Relaxed structures: BaO6Br2

Films of BaO6Br2 were cut with (010) or (110) faces. Each has the bulk's composition, and bare surfaces. The in-plane lattice was held at the bulk's, and all atoms relaxed.

BaO6Br2 (C2/c), relaxed in r2SCAN+rVV10:
{"group": "C2/c", "cell": {"a": 12.399, "b": 7.633, "c": 8.589, "beta": 130.26}, "sites": [["Ba", "4e", 0, 0.1341, 0.75], ["Br", "8f", 0.1886, 0.4914, 0.1773], ["O", "8f", 0.0907, 0.329, 0.5765], ["O", "8f", 0.1463, 0.0677, 0.1594], ["O", "8f", 0.1865, 0.4113, 0.9948]]}

The (010) surface of BaO6Br2 (C2/c), 8.1 Å film, relaxed in r2SCAN:
36
Lattice="9.5646 -0.001 0 -0.6529 8.5543 0 0 0 19.6362" pbc="T T F"
O 0.891 0.238 6.491
O 8.348 4.038 6.491
O 1.549 5.882 7.09
O 7.036 6.948 7.09
O 3.414 0.092 7.36
O 5.824 4.184 7.36
Ba 4.293 6.415 7.46
Br 1.446 4.365 7.738
Br 7.139 8.465 7.738
Br 1.791 0.101 7.836
Br 7.447 4.175 7.836
O 6.207 0.073 8.29
O 3.031 4.203 8.29
O 1.719 1.606 8.578
O 7.52 2.671 8.578
Ba 4.619 2.138 9.054
O 0.557 4.513 9.129
O 8.028 8.317 9.129
O 5.339 4.513 10.507
O 3.246 8.318 10.507
Ba -0.163 2.139 10.582
O 6.501 1.605 11.059
O 2.737 2.671 11.059
O 1.425 0.073 11.346
O 7.813 4.203 11.346
Br 6.573 0.101 11.8
Br 2.665 4.176 11.8
Br 6.229 4.365 11.898
Br 2.357 8.466 11.898
Ba -0.49 6.416 12.176
O 8.196 0.092 12.277
O 1.042 4.184 12.277
O 6.331 5.882 12.546
O 2.254 6.949 12.546
O 5.673 0.238 13.146
O 3.565 4.038 13.146

The (010) surface of BaO6Br2 (C2/c), 8.1 Å film, relaxed in PBEsol:
36
Lattice="9.4602 0.0009 0 -0.6441 8.3917 0 0 0 19.6362" pbc="T T F"
O 0.85 0.306 6.431
O 8.288 3.89 6.431
O 1.525 5.759 6.957
O 6.969 6.83 6.957
Ba 4.247 6.294 7.183
O 3.381 0.091 7.319
O 5.757 4.106 7.319
Br 1.451 4.251 7.662
Br 7.043 8.338 7.662
Br 1.745 0.099 7.784
Br 7.393 4.098 7.784
O 6.082 0.047 8.211
O 3.056 4.15 8.211
O 1.7 1.587 8.588
O 7.438 2.61 8.588
O 0.549 4.417 9.05
O 7.945 8.171 9.05
Ba 4.569 2.098 9.077
Ba -0.161 2.098 10.559
O 5.279 4.418 10.586
O 3.215 8.171 10.586
O 6.43 1.587 11.048
O 2.708 2.609 11.048
O 1.352 0.046 11.425
O 7.786 4.15 11.425
Br 6.475 0.099 11.852
Br 2.663 4.097 11.852
Br 6.181 4.251 11.975
Br 2.313 8.337 11.975
O 8.111 0.091 12.317
O 1.027 4.106 12.317
Ba -0.483 6.294 12.453
O 6.256 5.759 12.68
O 2.238 6.829 12.68
O 5.58 0.307 13.205
O 3.558 3.89 13.205

The (010) surface of BaO6Br2 (C2/c), 8.1 Å film, relaxed in r2SCAN+rVV10:
36
Lattice="9.4787 0.0723 0 -0.5814 8.5708 0 0 0 19.6362" pbc="T T F"
O 0.881 0.167 6.562
O 8.307 4.191 6.562
O 1.587 6.016 7.309
O 7.019 6.913 7.309
O 3.429 0.134 7.415
O 5.759 4.223 7.415
Br 1.808 0.147 7.896
Br 7.38 4.211 7.896
Br 1.391 4.482 7.873
Br 7.216 8.446 7.873
Ba 4.303 6.464 8.131
O 6.268 0.136 8.507
O 1.696 1.696 8.537
O 7.492 2.661 8.537
O 2.92 4.222 8.507
Ba 4.594 2.179 9.023
O 0.454 4.63 9.251
O 8.152 8.298 9.251
O 5.194 4.666 10.386
O 3.413 8.262 10.386
Ba -0.145 2.143 10.614
O 1.528 0.1 11.129
O 6.435 1.733 11.099
O 2.753 2.625 11.099
O 7.66 4.258 11.129
Ba -0.436 6.428 11.505
Br 6.547 0.183 11.74
Br 2.641 4.175 11.74
Br 6.13 4.518 11.763
Br 2.476 8.41 11.763
O 8.168 0.171 12.221
O 1.02 4.187 12.221
O 6.327 6.052 12.327
O 2.28 6.877 12.327
O 5.621 0.203 13.075
O 3.567 4.155 13.075

The (110) surface of BaO6Br2 (C2/c), 12.3 Å film, relaxed in r2SCAN:
36
Lattice="7.3562 0.0627 0 -2.8408 7.232 0 0 0 24.1724" pbc="T T F"
O 1.442 4.468 6.334
O 6.649 0.437 6.901
O 5.777 2.896 7.046
Ba 4.095 5.029 7.034
O -0.658 5.728 7.347
Br 5.452 1.357 7.584
Br 0.658 4.804 7.747
O 1.722 5.904 8.443
O 3.157 3.045 8.655
O 5.81 1.386 9.207
O 4.452 5.67 9.616
Br -1.728 6.698 10.108
Br 3.474 2.996 10.28
O -0.502 5.749 10.659
O 3.041 1.458 10.75
O 2.249 3.892 10.961
Ba 2.113 6.675 11.1
O 0.391 0.074 11.477
O 5.743 1.614 12.695
Ba 1.18 2.245 13.072
O 1.044 5.027 13.212
O 3.093 0.229 13.422
O 3.795 3.171 13.513
Br -0.181 5.924 13.892
Br 5.021 2.222 14.065
O -1.159 3.25 14.557
O 0.323 0.301 14.965
O 0.136 5.875 15.517
O 1.571 3.016 15.729
Br 2.635 4.116 16.425
Br 0.682 0.33 16.588
O 3.952 3.191 16.826
Ba -0.801 3.891 17.138
O 4.872 6.086 17.126
O 6.841 1.313 17.271
O 1.851 4.452 17.838

The (110) surface of BaO6Br2 (C2/c), 12.3 Å film, relaxed in PBEsol:
36
Lattice="7.3073 0.0031 0 -2.8798 7.1547 0 0 0 24.1724" pbc="T T F"
O 1.324 4.467 6.3
O 6.56 0.437 6.918
O 5.647 2.898 7.041
Ba 3.947 4.979 7.057
O -0.777 5.751 7.345
Br 5.341 1.348 7.598
Br 0.532 4.789 7.723
O 1.622 5.865 8.448
O 3.025 2.976 8.622
O 5.695 1.4 9.232
O 4.316 5.55 9.611
Br -1.786 6.619 10.124
Br 3.386 2.934 10.25
O 2.973 1.384 10.745
O -0.569 5.639 10.667
O 2.164 3.822 10.968
Ba 2.02 6.579 11.082
O 0.361 0.066 11.502
O 5.719 1.549 12.671
Ba 1.18 2.191 13.091
O 1.037 4.948 13.205
O 3.107 0.231 13.427
O 3.769 3.131 13.505
Br -0.185 5.836 13.923
Br 4.986 2.151 14.048
O -1.116 3.22 14.561
O 0.385 0.215 14.94
O 0.175 5.794 15.55
O 1.578 2.905 15.725
Br 2.668 3.981 16.45
Br 0.739 0.267 16.575
O 3.977 3.019 16.827
Ba -0.747 3.791 17.115
O 4.861 5.875 17.131
O 6.828 1.181 17.255
O 1.877 4.303 17.872

The (110) surface of BaO6Br2 (C2/c), 12.3 Å film, relaxed in r2SCAN+rVV10:
36
Lattice="7.2736 0.1667 0 -2.7056 7.1085 0 0 0 24.1724" pbc="T T F"
O 1.57 4.457 6.431
O 6.827 0.527 7.12
Ba 4.222 5.008 7.101
O 5.973 2.983 7.239
O -0.504 5.703 7.497
Br 5.606 1.447 7.758
Br 0.831 4.793 7.87
O 1.906 5.915 8.515
O 3.27 2.999 8.653
O 5.904 1.464 9.394
O 4.554 5.563 9.705
Br -1.551 6.504 10.177
Br 3.497 2.954 10.295
O 3.03 1.419 10.739
O -0.3 5.57 10.705
O 2.226 3.85 10.886
Ba 2.264 6.591 11.197
O -2.25 7.08 11.575
O 5.633 1.784 12.597
Ba 1.119 2.273 12.975
O 1.157 5.014 13.286
O 3.058 0.336 13.433
O 3.683 3.294 13.467
Br -0.114 5.91 13.878
Br 4.934 2.36 13.995
O -1.172 3.301 14.467
O 0.184 0.291 14.778
O 0.113 5.865 15.52
O 1.477 2.949 15.657
Br 2.551 4.071 16.303
Br 0.482 0.309 16.414
O 3.887 3.161 16.676
O 4.683 6.048 16.933
O 6.535 1.395 17.052
Ba -0.839 3.856 17.072
O 1.812 4.407 17.741

The (110) surface of BaO6Br2 (C2/c), 12.3 Å film, relaxed in HSE06:
36
Lattice="7.4163 -0.0923 0 -3.0167 7.2762 0 0 0 24.1724" pbc="T T F"
O 1.324 4.445 6.214
O 6.509 0.318 6.733
O 5.55 2.731 6.854
Ba 3.954 4.96 6.964
O -0.803 5.688 7.144
Br 5.308 1.204 7.42
Br 0.47 4.746 7.578
O 1.491 5.79 8.367
O 3.037 3.027 8.671
O 5.698 1.279 9.018
O 4.324 5.685 9.513
Br -1.926 6.825 10.058
Br 3.437 2.98 10.261
O -0.75 5.847 10.624
O 3.066 1.448 10.745
O 2.258 3.849 11.016
Ba 1.916 6.641 10.999
O 0.342 0.159 11.391
O 5.808 1.396 12.782
Ba 1.217 2.19 13.174
O 0.875 4.982 13.156
O 3.083 0.107 13.428
O 3.883 2.984 13.548
Br -0.304 5.851 13.912
Br 5.059 2.006 14.114
O -1.191 3.146 14.66
O 0.451 0.276 15.154
O 0.096 5.804 15.501
O 1.642 3.041 15.805
Br 2.663 4.085 16.595
Br 0.841 0.351 16.753
O 3.936 3.143 17.028
Ba -0.822 3.871 17.208
O -2.417 6.1 17.319
O -0.359 1.237 17.44
O 1.809 4.386 17.959
